Crystal record: LiBi8InTe14 (P2/m)

The starting structure is that of GeBi4Te7 (P-3m1), with Ge replaced by equal parts of Li and In in one ordered arrangement.

How was it computed?
The geometry is from PBE+D3(BJ) (VASP, 520 eV cutoff) under symmetry constraints. Values from the machine-learned potential PET-OMat-S+D3(BJ) follow a separate relaxation.

Computing times, on virtual CPUs of a shared server
Method | k-points | One run
PBE+D3(BJ) (VASP) | 3×5×1 | 9.7 min on 4 CPUs
r2SCAN+rVV10 (VASP) | 3×5×1 | 30 min on 4 CPUs
PET-OMat-S+D3(BJ) | n/a | under 1 s on 1 CPU
One run is the wall time to compute the 24-atom cell from scratch, at fixed geometry with those k-points, plus any analysis of its bands, orbitals and charges, which differs between methods.

Where are the atoms?
The crystal is monoclinic, P2/m (No. 10), with a = 7.532 Å, b = 4.375 Å, c = 23.474 Å, β = 90.0°. Its sites are Li 1a (0, 0, 0); In 1e (1/2, 1/2, 0); Te 2m (0.676, 0, 0.0686), 1c (0, 0, 1/2), 2m (0.008, 0, 0.2305), 2n (0.165, 1/2, 0.0676), 2n (0.168, 1/2, 0.3392), 2m (0.333, 0, 0.6614), 1h (1/2, 1/2, 1/2), 2n (0.499, 1/2, 0.2289); Bi 2n (0.835, 1/2, 0.1597), 2m (0.334, 0, 0.4136), 2n (0.167, 1/2, 0.5868), 2m (0.334, 0, 0.1516). Li has 6 Te at 2.92 to 2.98 Å; In has 6 Te at 2.98 to 3.02 Å; Bi has 6 Te at 3.01 to 3.30 Å.

What is known of its stability?
At 0 K, PET-OMat-S+D3(BJ) finds no imaginary vibration in a supercell of 48 atoms.

What does the calculation predict?
Property | PBE+D3(BJ) | PET-OMat-S+D3(BJ)
Formation energy (eV/atom) | −0.282 | −0.283
Volume per atom (Å³) | 32.23 | 32.25
Bulk modulus (GPa) | n/a | 42

It has no band gap in PBE+D3(BJ). The tight-binding model GFN1-xTB disagrees on the volume per atom, giving 28.86 Å³.